Relaxed structures: LaIrSi3

In LaIrSi3, every La atom was replaced by Ca, Sc or Cd. Each began in the structure of LaIrSi3, and the atoms and the lattice relaxed within its symmetry.

LaIrSi3 (I4mm), relaxed in PBE (SIESTA):
{"group": "I4mm", "cell": {"a": 4.309, "c": 9.905}, "sites": [["Ir", "2a", 0, 0, 0.6535], ["La", "2a", 0, 0, 0.0001], ["Si", "2a", 0, 0, 0.4112], ["Si", "4b", 0, 0.5, 0.2624]]}

CaIrSi3 (I4mm), relaxed in AM05 (VASP):
{"group": "I4mm", "cell": {"a": 4.159, "c": 9.848}, "sites": [["Ca", "2a", 0, 0, 0.0026], ["Ir", "2a", 0, 0, 0.6496], ["Si", "2a", 0, 0, 0.4122], ["Si", "4b", 0, 0.5, 0.2626]]}

CaIrSi3 (I4mm), relaxed in PBE (SIESTA):
{"group": "I4mm", "cell": {"a": 4.227, "c": 9.902}, "sites": [["Ca", "2a", 0, 0, 0.0044], ["Ir", "2a", 0, 0, 0.6495], ["Si", "2a", 0, 0, 0.4104], ["Si", "4b", 0, 0.5, 0.2625]]}

ScIrSi3 (I4mm), relaxed in AM05 (VASP):
{"group": "I4mm", "cell": {"a": 4.044, "c": 9.766}, "sites": [["Ir", "2a", 0, 0, 0.6485], ["Sc", "2a", 0, 0, 0.9923], ["Si", "2a", 0, 0, 0.4155], ["Si", "4b", 0, 0.5, 0.2666]]}

ScIrSi3 (I4mm), relaxed in PBE (SIESTA):
{"group": "I4mm", "cell": {"a": 4.104, "c": 9.828}, "sites": [["Ir", "2a", 0, 0, 0.6482], ["Sc", "2a", 0, 0, 0.9947], ["Si", "2a", 0, 0, 0.4138], ["Si", "4b", 0, 0.5, 0.2664]]}

CdIrSi3 (I4mm), relaxed in AM05 (VASP):
{"group": "I4mm", "cell": {"a": 3.854, "c": 10.854}, "sites": [["Cd", "2a", 0, 0, 0.0361], ["Ir", "2a", 0, 0, 0.6283], ["Si", "2a", 0, 0, 0.4048], ["Si", "4b", 0, 0.5, 0.2602]]}

CdIrSi3 (I4mm), relaxed in PBE (SIESTA):
{"group": "I4mm", "cell": {"a": 3.92, "c": 10.932}, "sites": [["Cd", "2a", 0, 0, 0.0382], ["Ir", "2a", 0, 0, 0.6283], ["Si", "2a", 0, 0, 0.4033], ["Si", "4b", 0, 0.5, 0.2599]]}

CaIrSi3 (I4mm), held on the lattice of LaIrSi3, relaxed in PBEsol (our DFT code):
{"group": "I4mm", "cell": {"a": 4.255, "c": 9.813}, "sites": [["Ca", "2a", 0, 0, 0.0033], ["Ir", "2a", 0, 0, 0.6517], ["Si", "2a", 0, 0, 0.4125], ["Si", "4b", 0, 0.5, 0.261]]}

CaIrSi3 (I4mm), held on the lattice of LaIrSi3, relaxed in AM05 (VASP):
{"group": "I4mm", "cell": {"a": 4.245, "c": 9.804}, "sites": [["Ca", "2a", 0, 0, 0.0035], ["Ir", "2a", 0, 0, 0.6514], ["Si", "2a", 0, 0, 0.412], ["Si", "4b", 0, 0.5, 0.2613]]}

CaIrSi3 (I4mm), held on the lattice of LaIrSi3, relaxed in PBE (SIESTA):
{"group": "I4mm", "cell": {"a": 4.309, "c": 9.904}, "sites": [["Ca", "2a", 0, 0, 0.0049], ["Ir", "2a", 0, 0, 0.6512], ["Si", "2a", 0, 0, 0.4108], ["Si", "4b", 0, 0.5, 0.2613]]}
